Relaxed structures: NbTe2

In NbTe2, one Nb atom in 9 (site 2 of 2) was replaced by Mg or Au. All runs used one cell of 27 atoms, in which the atoms and the lattice relaxed.

Mg substituting for Nb (site 2 of 2) in NbTe2 (C2/m), 1 in 9, relaxed in r2SCAN:
27
Lattice="-7.511 -5.6209 -0.0444 7.511 -5.6209 0.0444 -3.2819 0 8.9603" pbc="T T T"
Nb -7.494 -5.631 -0.039
Nb 0.017 -3.737 0.005
Nb 0.065 -7.495 0.071
Te 2.145 -1.874 0.077
Te 2.163 -9.37 0.176
Te 2.163 -5.619 0.176
Nb 1.166 -1.874 2.586
Nb 1.191 -9.309 2.688
Nb 1.191 -5.68 2.688
Te -8.34 -5.615 2.694
Te -0.829 -3.753 2.739
Te -0.861 -7.495 2.79
Te 3.281 -7.495 3.231
Te -4.349 -5.63 3.414
Te 3.162 -3.739 3.458
Te -6.402 -7.495 5.495
Te -6.603 -3.92 5.539
Te 0.908 -5.448 5.583
Mg -4.694 -1.874 6.005
Te -2.407 -7.495 6.269
Te 5.037 -5.615 6.297
Te -2.474 -3.753 6.252
Nb -4.413 -9.373 6.378
Nb -4.413 -5.617 6.378
Te -5.346 -1.874 8.772
Te -5.38 -9.362 8.879
Te -5.38 -5.627 8.879

Mg substituting for Nb (site 2 of 2) in NbTe2 (C2/m), 1 in 9, relaxed in PBEsol:
27
Lattice="-7.1994 -5.4622 -0.1239 7.1994 -5.4622 0.1239 -3.0495 0 8.7134" pbc="T T T"
Nb 0.045 -10.865 0.042
Nb 0.056 -7.283 0.036
Nb 0.045 -3.7 0.042
Te 2.205 -9.083 0.129
Te 2.205 -5.483 0.129
Te 2.142 -1.821 0.068
Nb 1.1 -1.821 2.54
Nb 1.13 -9.065 2.586
Te -8.108 -5.451 2.59
Nb 1.13 -5.501 2.586
Te -0.922 -7.283 2.731
Te -0.909 -3.652 2.714
Te 3.203 -7.283 3.181
Te -4.082 -5.472 3.281
Te 3.118 -3.631 3.405
Te -6.17 -7.283 5.306
Te -6.309 -3.807 5.323
Te 0.891 -5.297 5.447
Mg -4.375 -1.821 5.898
Te -2.09 -7.283 6.047
Te -2.181 -3.673 6.051
Nb -4.148 -9.06 6.184
Nb -4.148 -5.506 6.184
Te 5.018 -5.431 6.175
Te -5.096 -1.821 8.588
Te -5.171 -9.093 8.65
Te -5.171 -5.473 8.65

Au substituting for Nb (site 2 of 2) in NbTe2 (C2/m), 1 in 9, relaxed in r2SCAN:
27
Lattice="-7.56 -5.6136 -0.0586 7.56 -5.6136 0.0586 -3.2831 0 8.9004" pbc="T T T"
Nb 0.042 -7.485 0.04
Te 2.314 -9.261 0.104
Te 2.314 -5.709 0.104
Te 1.987 -1.871 0.107
Nb 0.084 -10.831 0.157
Nb 0.084 -4.138 0.157
Nb 1.205 -9.332 2.59
Nb 1.205 -5.638 2.59
Nb 1.112 -1.871 2.612
Te -8.442 -5.587 2.728
Te -0.823 -7.485 2.793
Te -0.882 -3.769 2.787
Te 3.264 -7.485 3.169
Te -4.397 -5.666 3.371
Te 3.163 -3.69 3.429
Te -6.454 -3.898 5.45
Te -6.662 -7.485 5.53
Te 1.106 -5.458 5.508
Au -4.596 -1.871 5.828
Te -2.319 -7.485 6.205
Nb -4.509 -9.104 6.342
Nb -4.509 -5.866 6.342
Te 4.892 -5.521 6.339
Te -2.668 -3.835 6.281
Te -4.933 -1.871 8.547
Te -5.486 -9.294 8.848
Te -5.486 -5.676 8.848

Au substituting for Nb (site 2 of 2) in NbTe2 (C2/m), 1 in 9, relaxed in PBEsol:
27
Lattice="-7.2048 -5.5147 -0.1539 7.2048 -5.5147 0.1539 -3.0147 0 8.6494" pbc="T T T"
Te -2.19 -9.116 -0.037
Te -2.19 -5.59 -0.037
Nb 0.093 -10.626 0.144
Te 2.325 -9.087 0.108
Nb 0.063 -7.353 0.056
Te 2.325 -5.619 0.108
Nb 0.093 -4.08 0.144
Nb 1.002 -1.838 2.513
Nb 1.159 -9.138 2.554
Nb 1.159 -5.568 2.554
Te -0.938 -10.968 2.743
Te -0.938 -3.738 2.743
Te -0.894 -7.353 2.758
Te 3.226 -7.353 3.115
Te -4.128 -5.574 3.228
Te 3.077 -3.617 3.382
Te -6.324 -7.353 5.275
Te -6.16 -3.874 5.267
Te 1.045 -5.317 5.421
Au -4.298 -1.838 5.653
Te -1.987 -7.353 6.012
Nb -4.181 -8.94 6.145
Nb -4.181 -5.766 6.145
Te -2.323 -3.786 6.058
Te 4.881 -5.405 6.212
Te -4.62 -1.838 8.347
Te -1.054 -1.838 8.686
